Relaxed structures: Na2O

A uniaxial stress strained Na2O along [001]. Positive strain is tensile. The atoms and the rest of the lattice relaxed, so that the only stress is the imposed one.

Na2O (Fm-3m), relaxed in optB88-vdW (VASP):
{"group": "Fm-3m", "cell": {"a": 5.53}, "sites": [["Na", "8c", 0.25, 0.25, 0.25], ["O", "4a", 0, 0, 0]]}

Na2O (Fm-3m), relaxed in LAK (VASP):
{"group": "Fm-3m", "cell": {"a": 5.495}, "sites": [["Na", "8c", 0.25, 0.25, 0.25], ["O", "4a", 0, 0, 0]]}

Na2O (Fm-3m), -1% uniaxial strain along [001], relaxed in PBEsol (Quantum ESPRESSO):
{"group": "I4/mmm", "cell": {"a": 3.923, "c": 5.484}, "sites": [["Na", "4d", 0, 0.5, 0.25], ["O", "2a", 0, 0, 0]]}

Na2O (Fm-3m), -1% uniaxial strain along [001], relaxed in optB88-vdW (VASP):
{"group": "I4/mmm", "cell": {"a": 3.916, "c": 5.474}, "sites": [["Na", "4d", 0, 0.5, 0.25], ["O", "2a", 0, 0, 0]]}

Na2O (Fm-3m), -1% uniaxial strain along [001], relaxed in LAK (VASP):
{"group": "I4/mmm", "cell": {"a": 3.888, "c": 5.44}, "sites": [["Na", "4d", 0, 0.5, 0.25], ["O", "2a", 0, 0, 0]]}

Na2O (Fm-3m), -2% uniaxial strain along [001], relaxed in PBEsol (Quantum ESPRESSO):
{"group": "I4/mmm", "cell": {"a": 3.93, "c": 5.429}, "sites": [["Na", "4d", 0, 0.5, 0.25], ["O", "2a", 0, 0, 0]]}

Na2O (Fm-3m), -2% uniaxial strain along [001], relaxed in optB88-vdW (VASP):
{"group": "I4/mmm", "cell": {"a": 3.923, "c": 5.419}, "sites": [["Na", "4d", 0, 0.5, 0.25], ["O", "2a", 0, 0, 0]]}

Na2O (Fm-3m), -2% uniaxial strain along [001], relaxed in LAK (VASP):
{"group": "I4/mmm", "cell": {"a": 3.89, "c": 5.385}, "sites": [["Na", "4d", 0, 0.5, 0.25], ["O", "2a", 0, 0, 0]]}

Na2O (Fm-3m), -3% uniaxial strain along [001], relaxed in PBEsol (Quantum ESPRESSO):
{"group": "I4/mmm", "cell": {"a": 3.937, "c": 5.374}, "sites": [["Na", "4d", 0, 0.5, 0.25], ["O", "2a", 0, 0, 0]]}

Na2O (Fm-3m), -3% uniaxial strain along [001], relaxed in optB88-vdW (VASP):
{"group": "I4/mmm", "cell": {"a": 3.93, "c": 5.364}, "sites": [["Na", "4d", 0, 0.5, 0.25], ["O", "2a", 0, 0, 0]]}

Na2O (Fm-3m), -3% uniaxial strain along [001], relaxed in LAK (VASP):
{"group": "I4/mmm", "cell": {"a": 3.892, "c": 5.33}, "sites": [["Na", "4d", 0, 0.5, 0.25], ["O", "2a", 0, 0, 0]]}

Na2O (Fm-3m), -3% uniaxial strain along [001], other dimensions held, relaxed in PBEsol (Quantum ESPRESSO):
{"group": "I4/mmm", "cell": {"a": 3.917, "c": 5.374}, "sites": [["Na", "4d", 0, 0.5, 0.25], ["O", "2a", 0, 0, 0]]}

Na2O (Fm-3m), -3% uniaxial strain along [001], other dimensions held, relaxed in optB88-vdW (VASP):
{"group": "I4/mmm", "cell": {"a": 3.91, "c": 5.364}, "sites": [["Na", "4d", 0, 0.5, 0.25], ["O", "2a", 0, 0, 0]]}

Na2O (Fm-3m), -3% uniaxial strain along [001], other dimensions held, relaxed in LAK (VASP):
{"group": "I4/mmm", "cell": {"a": 3.886, "c": 5.33}, "sites": [["Na", "4d", 0, 0.5, 0.25], ["O", "2a", 0, 0, 0]]}
